Relaxed structures: Sr2PtNiO6

In Sr2PtNiO6, every Sr atom was replaced by Ca or Ba. Each began in the structure of Sr2PtNiO6, and the atoms and the lattice relaxed within its symmetry.

Ca2PtNiO6 (R-3), relaxed in r2SCAN (VASP):
{"group": "R-3", "cell": {"a": 5.481, "c": 12.609}, "sites": [["Ca", "6c", 0, 0, 0.2471], ["Ni", "3a", 0, 0, 0], ["O", "18f", 0.0125, 0.5936, 0.7491], ["Pt", "3b", 0, 0, 0.5]]}

Ba2PtNiO6 (R-3), held on the lattice of Sr2PtNiO6, spin-polarized, relaxed in PBEsol (GPAW):
{"group": "R-3", "cell": {"a": 5.557, "c": 13.012}, "sites": [["Ba", "6c", 0, 0, 0.2493], ["Ni", "3a", 0, 0, 0], ["O", "18f", 0.004, 0.5259, 0.7487], ["Pt", "3b", 0, 0, 0.5]]}
